Tetragonal Cr9FeB6 from first principles

The starting structure is Materials Project mp-1226337.

VASP relaxed the atoms and the lattice in PBE, with PBE PAW potentials (B, Cr_pv, Fe_pv), a 520 eV cutoff, Gaussian smearing of 0.1 eV and 7×7×7 k-points along the computed cell's own vectors. The spins are collinear and spin–orbit coupling is left out, so no moment has an orbital part. An atom's moment is the part within a sphere round it, so the atoms' moments needn't add up to the cell's. In a test, such moments on V to Ni lay typically 0.2 to 0.4 μB from measured ordered moments.

Computing times, on virtual CPUs of a shared server
Method | k-points | Work | Runs | Total CPU time
PBE (VASP) | 7×7×7 | 1 cell of 16 atoms, relaxed | 2 | 87 min
A total includes any relaxation, mostly from another method's geometry, and further runs for band edges, spin states, other properties or references, whose cells and meshes can differ.

The PBE formation energy is against the pure elements, each relaxed by the same method, and has no fitted corrections. In a test on known compounds, such values lay typically 0.05 eV per atom from measured enthalpies, and over 0.18 in one case of ten. It doesn't show whether the crystal is stable against other compounds.

The crystal is tetragonal (I4/m). Its 16-atom cell in fractional coordinates:
a, b, c = 6.298, 6.298, 6.298 Å; α, β, γ = 129.36°, 129.36°, 74.44°
B 0.8845 0.3779 0.2625
B 0.1155 0.6221 0.7375
B 0.3779 0.1155 0.4934
B 0.6221 0.8845 0.5066
B 0.2527 0.2527 0
B 0.7473 0.7473 0
Cr 0.5233 0.0252 0.8429
Cr 0.1823 0.6804 0.1571
Cr 0.0252 0.1823 0.5019
Cr 0.6804 0.5233 0.4981
Cr 0.4767 0.9748 0.1571
Cr 0.8177 0.3196 0.8429
Cr 0.9748 0.8177 0.4981
Cr 0.3196 0.4767 0.5019
Cr 0.5 0.5 0
Fe 0 0 0

Spin moments in μB, in the same order of atoms:
PBE: −0.01 −0.01 −0.01 −0.01 0.00 0.00 0.06 0.06 0.06 0.06 0.06 0.06 0.06 0.06 −0.10 1.02

Property | Method and value
Net spin moment of the 16-atom cell | PBE gives 1.35 μB
Formation energy | PBE gives −0.408 eV/atom
Volume | PBE gives 9.10 Å³ per atom

In PBE the state given has parallel spins, and no gap or one of under 0.1 eV. Its spins started with sizes of 3 μB on Cr and 3 μB on Fe. The crystal was relaxed from a start with parallel spins. No other order was tried, so the true one is left open. The relaxation kept the symmetry of the atoms and their starting spins. Any distortions of under 0.02 Å were then averaged out.